Orthorhombic Sr2Mg4Pt2SnPb from first principles

This crystal was modelled from SrMg2PtSn (I4mm) by replacing 50% of the Sn by Pb in an ordered pattern.

The DFT code relaxed the cell in r2SCAN, with the DFT code's soft PAW datasets, plane waves to 500 eV, Gaussian smearing of 0.1 eV. A copy was also relaxed with the hybrid HSE06 and PBEsol.

Computing times, on virtual CPUs of a shared AMD EPYC server
Method | k-points | One run
r2SCAN | 6×5×6 | 2.1 min on 1 CPU
PBEsol | 6×5×6 | 65 s on 1 CPU
r2SCAN+SOC | 6×5×6 | 1.9 min on 2 CPUs
HSE03 | 6×5×6 | 65 s on 8 CPUs
HSE06 | 6×5×6 | 65 s on 8 CPUs
One run is the wall time to compute the 10-atom cell from scratch, at fixed geometry with those k-points, plus any analysis of its bands, orbitals and charges, which differs between methods.

HSE06 tends to make a metal's bands too wide and its moments too large, so a GGA is often nearer to measurement. The density of states is a broadened average over interpolated bands, and can be 20% or more from the value at the Fermi level itself.

Property | Method and value
Formation energy (eV/atom) | r2SCAN gives −0.636, HSE06 gives −0.621, PBEsol gives −0.554
Volume per atom (Å³) | r2SCAN gives 25.02, HSE06 gives 25.25, PBEsol gives 24.48
Density of states within 0.4 eV of E_F (states/eV per atom) | r2SCAN gives 0.51, HSE06 gives 0.42, PBEsol gives 0.56

It has no band gap in r2SCAN. It has none in HSE03 or HSE06 either.

At 0 K, r2SCAN finds no imaginary vibration at the zone centre, though PBEsol finds almost no stiffness against one strain.

The crystal is orthorhombic (Amm2). Its primitive cell in JSON:
{"lattice_angstrom": [[4.5717, 4.5717, 0.0], [-4.5723, 4.5723, 0.0], [-2.2859, -2.2859, 5.9836]], "species": ["Mg", "Mg", "Mg", "Mg", "Sr", "Sr", "Pb", "Sn", "Pt", "Pt"], "fractional": [[0.4836, 0.2468, 0.4714], [0.9878, 0.7532, 0.4714], [0.9878, 0.2468, 0.4714], [0.4836, 0.7532, 0.4714], [0.9965, 0.0, 0.9929], [0.4996, 0.5, 0.9991], [0.8912, 0.5, 0.7823], [0.3947, 0.0, 0.7894], [0.6161, 0.0, 0.2323], [0.1198, 0.5, 0.2397]]}